Cubic TiFeCo4 from first principles

This crystal was modelled from TiMnCo4 (F-43m) by replacing Mn by Fe.

Method
The geometry is from r2SCAN (VASP, 500 eV cutoff) under symmetry constraints. Values from PBEsol (VASP) and the machine-learned potential MACE-MPA-0 follow a separate relaxation.

Computing times, on virtual CPUs of a shared Intel Xeon server
Method | k-points | One run
r2SCAN (VASP) | 9×9×9 | not given
r2SCAN (GPAW) | 9×9×9 | 1.9 min on 8 CPUs
PBEsol (VASP) | 9×9×9 | not given
r2SCAN-L (VASP) | 9×9×9 | not given
MACE-MPA-0 | n/a | under 1 s on 1 CPU
PBEsol+DMFT (w2dynamics) | 16×16×16 | not given
One run is the wall time to compute the 6-atom cell from scratch, at fixed geometry with those k-points, plus any analysis of its bands, orbitals and charges, which differs between methods. DMFT's k-points and times are for primitive cells, which can have fewer atoms, and one run covers its bands and all the iterations of its loop.

r2SCAN tends to overstate a metal's moments. The density of states is a broadened average over interpolated bands, and can be 20% or more from the value at the Fermi level itself. The spins were started parallel, and another order may lie lower.

Structure
The crystal is cubic (F-43m). Its primitive cell in JSON:
{"lattice_angstrom": [[-2.3329, -2.3329, 3.2992], [0.0, -4.6657, 0.0], [2.3329, -2.3329, 3.2992]], "species": ["Ti", "Fe", "Co", "Co", "Co", "Co"], "fractional": [[0.0, 0.0, 0.0], [0.75, 0.75, 0.75], [0.3752, 0.8743, 0.3752], [0.3752, 0.3752, 0.8743], [0.3752, 0.3752, 0.3752], [0.8743, 0.3752, 0.3752]]}

Stability
At 0 K, MACE-MPA-0 finds no imaginary vibration in a supercell of 48 atoms.

Properties
Formation energy (eV/atom): PBEsol gives −0.153, MACE-MPA-0 gives −0.119
Spin moment per atom (μB): PBEsol gives 1.21
Volume per atom (Å³): PBEsol gives 11.45, MACE-MPA-0 gives 12.22
Bulk modulus (GPa): MACE-MPA-0 gives 209
Density of states at E_F (states/eV per atom): PBEsol gives 1.09

Dynamical mean-field theory (PBEsol+DMFT in w2dynamics; U = 7.3 eV and J = 0.88 eV on Co d; U = 6.6 eV and J = 0.82 eV on Fe d; U = 3.7 eV and J = 0.57 eV on Ti d) describes the paramagnet at 600 K. Such results depend on U and J. The paramagnet is a bad metal, in which d electrons of Fe scatter too strongly to form quasiparticles, so it has no mass enhancement. It has unscreened d moments of up to 2.6 μB.